Relaxed structures: Ti4Mo

Films of Ti4Mo with (100) faces were cut to different thicknesses. Each has the bulk's composition, and bare surfaces. Indices refer to the conventional cell of the ordered crystal (I4/m). On the cubic axes of the simpler crystal in which Ti and Mo aren't told apart, (100) is of the type {210}. The in-plane lattice was held at the bulk's, and all atoms relaxed.

Ti4Mo (I4/m), relaxed in r2SCAN+rVV10:
{"group": "I4/m", "cell": {"a": 7.221, "c": 3.195}, "sites": [["Mo", "2a", 0, 0, 0], ["Ti", "8h", 0.0902, 0.7203, 0.5]]}

The (100) surface of Ti4Mo (I4/m), 3.6 Å film, relaxed in r2SCAN:
5
Lattice="3.2018 0 0 0 7.2468 0 0 0 16.129" pbc="T T F"
Ti 0 5.309 6.89
Ti 1.601 1.06 7.226
Mo 1.601 3.623 8.065
Ti 1.601 6.187 8.903
Ti 0 1.937 9.239

The (100) surface of Ti4Mo (I4/m), 3.6 Å film, relaxed in PBEsol:
5
Lattice="3.1674 0 0 0 7.1561 0 0 0 16.129" pbc="T T F"
Ti 0 5.293 6.941
Ti 1.584 1.025 7.194
Mo 1.584 3.578 8.065
Ti 1.584 6.131 8.935
Ti 0 1.863 9.188

The (100) surface of Ti4Mo (I4/m), 3.6 Å film, relaxed in r2SCAN+rVV10:
5
Lattice="3.1954 0 0 0 7.2213 0 0 0 16.129" pbc="T T F"
Ti 0 5.301 6.892
Ti 1.598 1.058 7.22
Mo 1.598 3.611 8.065
Ti 1.598 6.163 8.909
Ti 0 1.92 9.237

The (100) surface of Ti4Mo (I4/m), 7.2 Å film, relaxed in r2SCAN:
10
Lattice="3.2018 0 0 0 7.2468 0 0 0 19.7071" pbc="T T F"
Ti 1.601 0.54 6.837
Ti 0 5.421 7.422
Mo 1.601 3.558 8.159
Ti 0 1.58 8.731
Ti 1.601 6.49 9.405
Ti 0 4.38 10.302
Ti 1.601 2.043 10.976
Mo 0 0.065 11.548
Ti 1.601 5.45 12.286
Ti 0 3.084 12.87

The (100) surface of Ti4Mo (I4/m), 7.2 Å film, relaxed in PBEsol:
10
Lattice="3.1674 0 0 0 7.1561 0 0 0 19.7071" pbc="T T F"
Ti 1.584 0.591 6.884
Ti 0 5.382 7.425
Mo 1.584 3.546 8.177
Ti 0 1.561 8.759
Ti 1.584 6.407 9.404
Ti 0 4.327 10.303
Ti 1.584 2.017 10.949
Mo 0 0.032 11.53
Ti 1.584 5.352 12.282
Ti 0 2.987 12.823

The (100) surface of Ti4Mo (I4/m), 7.2 Å film, relaxed in r2SCAN+rVV10:
10
Lattice="3.1954 0 0 0 7.2213 0 0 0 19.7071" pbc="T T F"
Ti 1.598 0.547 6.84
Ti 0 5.404 7.419
Mo 1.598 3.545 8.162
Ti 0 1.573 8.738
Ti 1.598 6.467 9.404
Ti 0 4.365 10.303
Ti 1.598 2.038 10.969
Mo 0 0.065 11.545
Ti 1.598 5.428 12.288
Ti 0 3.064 12.867

The (100) surface of Ti4Mo (I4/m), 10.7 Å film, relaxed in r2SCAN+rVV10:
15
Lattice="3.1954 0 0 0 7.2213 0 0 0 23.2851" pbc="T T F"
Ti 1.598 0.487 6.832
Ti 0 5.418 7.443
Mo 1.598 3.478 8.147
Ti 0 1.544 8.73
Ti 1.598 6.44 9.443
Ti 0 4.222 10.151
Ti 1.598 1.936 11.001
Mo 0 0 11.643
Ti 1.598 5.285 12.285
Ti 0 2.999 13.134
Ti 1.598 0.781 13.842
Ti 0 5.677 14.555
Mo 1.598 3.743 15.138
Ti 0 1.803 15.842
Ti 1.598 6.735 16.453
